Computed properties of TiVSiGe (Pmm2)

The starting structure is that of TiSi (Pmm2), with 1/2 of the Ti replaced by V and 1/2 of the Si replaced by Ge in one ordered arrangement.

The geometry is from PBEsol (GPAW, 550 eV cutoff) under symmetry constraints. Values from the machine-learned potential SevenNet-l3i5 and rSCAN (VASP) follow a separate relaxation.

Computing times, on virtual CPUs of a shared server
Method | k-points | One run
PBEsol (GPAW) | 13×5×7 | 4 min on 2 CPUs
rSCAN (VASP) | 13×5×7 | not given
SevenNet-l3i5 | n/a | under 1 s on 1 CPU
One run is the wall time to compute the 8-atom cell from scratch, at fixed geometry with those k-points, plus any analysis of its bands, orbitals and charges, which differs between methods.

The density of states is a broadened average over interpolated bands, and can be 20% or more from the value at the Fermi level itself.

The crystal is orthorhombic (Pmm2). Its primitive cell in fractional coordinates:
a, b, c = 2.848, 8.131, 4.947 Å; α, β, γ = 90°, 90°, 90°
Si 0 0.7401 0.6342
Si 0 0.2599 0.6342
Ti 0.5 0 0.4715
Ti 0 0 0.9626
V 0 0.5 0.9624
V 0.5 0.5 0.4718
Ge 0.5 0.2582 0.1347
Ge 0.5 0.7418 0.1347

At 0 K, SevenNet-l3i5 finds it unstable, with imaginary vibration in a supercell of 64 atoms (down to 61i cm⁻¹).

Property | Method and value
Formation energy (eV/atom) | PBEsol gives −0.420, SevenNet-l3i5 gives −0.415, rSCAN gives −0.326
Volume per atom (Å³) | PBEsol gives 14.32, SevenNet-l3i5 gives 15.05, rSCAN gives 14.51
Bulk modulus (GPa) | SevenNet-l3i5 gives 153
Density of states at E_F (states/eV per atom) | PBEsol gives 0.60, rSCAN gives 0.56

It has no band gap in PBEsol, and the states at the Fermi level are mainly V d and Ti d. Local-orbital BLYP in the program SIESTA disagrees on the formation energy, giving −0.116 eV/atom.